Relaxed structures: NbMoTi2O8

Biaxial strain was applied to NbMoTi2O8 in the (001) plane. Positive strain is tensile. Indices refer to the conventional cell of the ordered crystal (C222). On the tetragonal axes of the simpler crystal in which Nb and Mo aren't told apart, (001) is of the type {110}. The atoms and the rest of the lattice relaxed, so that the only stress is the imposed one.

NbMoTi2O8 (C222), -1.5% biaxial strain in the (001) plane, spin-polarized, relaxed in r2SCAN (VASP):
{"group": "C222", "cell": {"a": 5.411, "b": 9.645, "c": 5.597}, "sites": [["Mo", "2a", 0, 0, 0], ["Nb", "2c", 0, 0.5, 0.5], ["O", "4g", 0, 0.2173, 0], ["O", "4h", 0, 0.2893, 0.5], ["O", "8l", 0.2461, 0.4548, 0.7425], ["Ti", "4k", 0.25, 0.25, 0.7572]]}

NbMoTi2O8 (C222), -1.5% biaxial strain in the (001) plane, spin-polarized, relaxed in PBEsol (VASP):
{"group": "C222", "cell": {"a": 5.423, "b": 9.353, "c": 5.602}, "sites": [["Mo", "2a", 0, 0, 0], ["Nb", "2c", 0, 0.5, 0.5], ["O", "4g", 0, 0.2181, 0], ["O", "4h", 0, 0.2867, 0.5], ["O", "8l", 0.2492, 0.4633, 0.7473], ["Ti", "4k", 0.25, 0.25, 0.7573]]}

NbMoTi2O8 (C222), -3% biaxial strain in the (001) plane, spin-polarized, relaxed in r2SCAN (VASP):
{"group": "C222", "cell": {"a": 5.329, "b": 9.498, "c": 5.694}, "sites": [["Mo", "2a", 0, 0, 0], ["Nb", "2c", 0, 0.5, 0.5], ["O", "4g", 0, 0.22, 0], ["O", "4h", 0, 0.2877, 0.5], ["O", "8l", 0.2478, 0.4572, 0.7417], ["Ti", "4k", 0.25, 0.25, 0.7578]]}

NbMoTi2O8 (C222), -3% biaxial strain in the (001) plane, spin-polarized, relaxed in PBEsol (VASP):
{"group": "C222", "cell": {"a": 5.34, "b": 9.21, "c": 5.687}, "sites": [["Mo", "2a", 0, 0, 0], ["Nb", "2c", 0, 0.5, 0.5], ["O", "4g", 0, 0.222, 0], ["O", "4h", 0, 0.2841, 0.5], ["O", "8l", 0.2499, 0.0334, 0.7471], ["Ti", "4k", 0.25, 0.25, 0.7583]]}

NbMoTi2O8 (C222), -4.5% biaxial strain in the (001) plane, spin-polarized, relaxed in r2SCAN (VASP):
{"group": "C222", "cell": {"a": 5.246, "b": 9.351, "c": 5.787}, "sites": [["Mo", "2a", 0, 0, 0], ["Nb", "2c", 0, 0.5, 0.5], ["O", "4g", 0, 0.2228, 0], ["O", "4h", 0, 0.2858, 0.5], ["O", "8l", 0.2493, 0.4598, 0.741], ["Ti", "4k", 0.25, 0.25, 0.7584]]}

NbMoTi2O8 (C222), -4.5% biaxial strain in the (001) plane, spin-polarized, relaxed in PBEsol (VASP) (doubtful):
{"group": "C222", "cell": {"a": 5.258, "b": 9.068, "c": 5.76}, "sites": [["Mo", "2a", 0, 0, 0], ["Nb", "2c", 0, 0.5, 0.5], ["O", "4g", 0, 0.2265, 0], ["O", "4h", 0, 0.281, 0.5], ["O", "8l", 0.2495, 0.0289, 0.748], ["Ti", "4k", 0.25, 0.25, 0.7594]]}

NbMoTi2O8 (C222), -4.5% biaxial strain in the (001) plane, other dimensions held, spin-polarized, relaxed in r2SCAN (VASP):
{"group": "C222", "cell": {"a": 5.246, "b": 9.351, "c": 5.497}, "sites": [["Mo", "2a", 0, 0, 0], ["Nb", "2c", 0, 0.5, 0.5], ["O", "4g", 0, 0.2219, 0], ["O", "4h", 0, 0.2849, 0.5], ["O", "8l", 0.2485, 0.4591, 0.7432], ["Ti", "4k", 0.25, 0.25, 0.7564]]}

NbMoTi2O8 (C222), -4.5% biaxial strain in the (001) plane, other dimensions held, spin-polarized, relaxed in PBEsol (VASP) (doubtful):
{"group": "C222", "cell": {"a": 5.258, "b": 9.068, "c": 5.51}, "sites": [["Mo", "2a", 0, 0, 0], ["Nb", "2c", 0, 0.5, 0.5], ["O", "4g", 0, 0.2276, 0], ["O", "4h", 0, 0.2791, 0.5], ["O", "8l", 0.2494, 0.0266, 0.7488], ["Ti", "4k", 0.25, 0.25, 0.7574]]}
